Relaxed structures: NiAlGe

In NiAlGe, every Al atom was replaced by Si, In or Sn. Each began in the structure of NiAlGe, and the atoms and the lattice relaxed within its symmetry.

NiAlGe (F-43m), relaxed in optB88-vdW (VASP):
{"group": "F-43m", "cell": {"a": 5.665}, "sites": [["Al", "4c", 0.25, 0.25, 0.25], ["Ge", "4d", 0.25, 0.25, 0.75], ["Ni", "4a", 0, 0, 0]]}

NiAlGe (F-43m), relaxed in optPBE-vdW (VASP):
{"group": "F-43m", "cell": {"a": 5.67}, "sites": [["Al", "4c", 0.25, 0.25, 0.25], ["Ge", "4d", 0.25, 0.25, 0.75], ["Ni", "4a", 0, 0, 0]]}

NiAlGe (F-43m), relaxed in LAK (VASP):
{"group": "F-43m", "cell": {"a": 5.644}, "sites": [["Al", "4c", 0.25, 0.25, 0.25], ["Ge", "4d", 0.25, 0.25, 0.75], ["Ni", "4a", 0, 0, 0]]}

NiSiGe (F-43m), relaxed in r2SCAN (our DFT code):
{"group": "F-43m", "cell": {"a": 5.54}, "sites": [["Ge", "4d", 0.25, 0.25, 0.75], ["Ni", "4a", 0, 0, 0], ["Si", "4c", 0.25, 0.25, 0.25]]}

NiSiGe (F-43m), relaxed in optB88-vdW (VASP):
{"group": "F-43m", "cell": {"a": 5.642}, "sites": [["Ge", "4d", 0.25, 0.25, 0.75], ["Ni", "4a", 0, 0, 0], ["Si", "4c", 0.25, 0.25, 0.25]]}

NiSiGe (F-43m), relaxed in optPBE-vdW (VASP):
{"group": "F-43m", "cell": {"a": 5.642}, "sites": [["Ge", "4d", 0.25, 0.25, 0.75], ["Ni", "4a", 0, 0, 0], ["Si", "4c", 0.25, 0.25, 0.25]]}

NiSiGe (F-43m), relaxed in LAK (VASP):
{"group": "F-43m", "cell": {"a": 5.592}, "sites": [["Ge", "4d", 0.25, 0.25, 0.75], ["Ni", "4a", 0, 0, 0], ["Si", "4c", 0.25, 0.25, 0.25]]}

NiInGe (F-43m), relaxed in optB88-vdW (VASP):
{"group": "F-43m", "cell": {"a": 6.023}, "sites": [["Ge", "4d", 0.25, 0.25, 0.75], ["In", "4c", 0.25, 0.25, 0.25], ["Ni", "4a", 0, 0, 0]]}

NiInGe (F-43m), relaxed in optPBE-vdW (VASP):
{"group": "F-43m", "cell": {"a": 6.041}, "sites": [["Ge", "4d", 0.25, 0.25, 0.75], ["In", "4c", 0.25, 0.25, 0.25], ["Ni", "4a", 0, 0, 0]]}

NiInGe (F-43m), relaxed in LAK (VASP):
{"group": "F-43m", "cell": {"a": 6.033}, "sites": [["Ge", "4d", 0.25, 0.25, 0.75], ["In", "4c", 0.25, 0.25, 0.25], ["Ni", "4a", 0, 0, 0]]}

NiSnGe (F-43m), relaxed in PBEsol (our DFT code):
{"group": "F-43m", "cell": {"a": 5.947}, "sites": [["Ge", "4d", 0.25, 0.25, 0.75], ["Ni", "4a", 0, 0, 0], ["Sn", "4c", 0.25, 0.25, 0.25]]}

NiSnGe (F-43m), relaxed in optB88-vdW (VASP):
{"group": "F-43m", "cell": {"a": 6.063}, "sites": [["Ge", "4d", 0.25, 0.25, 0.75], ["Ni", "4a", 0, 0, 0], ["Sn", "4c", 0.25, 0.25, 0.25]]}

NiSnGe (F-43m), relaxed in optPBE-vdW (VASP):
{"group": "F-43m", "cell": {"a": 6.077}, "sites": [["Ge", "4d", 0.25, 0.25, 0.75], ["Ni", "4a", 0, 0, 0], ["Sn", "4c", 0.25, 0.25, 0.25]]}

NiSnGe (F-43m), relaxed in LAK (VASP):
{"group": "F-43m", "cell": {"a": 6.062}, "sites": [["Ge", "4d", 0.25, 0.25, 0.75], ["Ni", "4a", 0, 0, 0], ["Sn", "4c", 0.25, 0.25, 0.25]]}

NiSiGe (F-43m), held on the lattice of NiAlGe, spin-polarized, relaxed in r2SCAN (our DFT code):
{"group": "F-43m", "cell": {"a": 5.59}, "sites": [["Ge", "4d", 0.25, 0.25, 0.75], ["Ni", "4a", 0, 0, 0], ["Si", "4c", 0.25, 0.25, 0.25]]}

NiSiGe (F-43m), held on the lattice of NiAlGe, spin-polarized, relaxed in PBEsol (our DFT code):
{"group": "F-43m", "cell": {"a": 5.584}, "sites": [["Ge", "4d", 0.25, 0.25, 0.75], ["Ni", "4a", 0, 0, 0], ["Si", "4c", 0.25, 0.25, 0.25]]}

NiSiGe (F-43m), held on the lattice of NiAlGe, spin-polarized, relaxed in optB88-vdW (VASP):
{"group": "F-43m", "cell": {"a": 5.665}, "sites": [["Ge", "4d", 0.25, 0.25, 0.75], ["Ni", "4a", 0, 0, 0], ["Si", "4c", 0.25, 0.25, 0.25]]}

NiSiGe (F-43m), held on the lattice of NiAlGe, spin-polarized, relaxed in optPBE-vdW (VASP):
{"group": "F-43m", "cell": {"a": 5.669}, "sites": [["Ge", "4d", 0.25, 0.25, 0.75], ["Ni", "4a", 0, 0, 0], ["Si", "4c", 0.25, 0.25, 0.25]]}

NiSiGe (F-43m), held on the lattice of NiAlGe, spin-polarized, relaxed in LAK (VASP):
{"group": "F-43m", "cell": {"a": 5.644}, "sites": [["Ge", "4d", 0.25, 0.25, 0.75], ["Ni", "4a", 0, 0, 0], ["Si", "4c", 0.25, 0.25, 0.25]]}
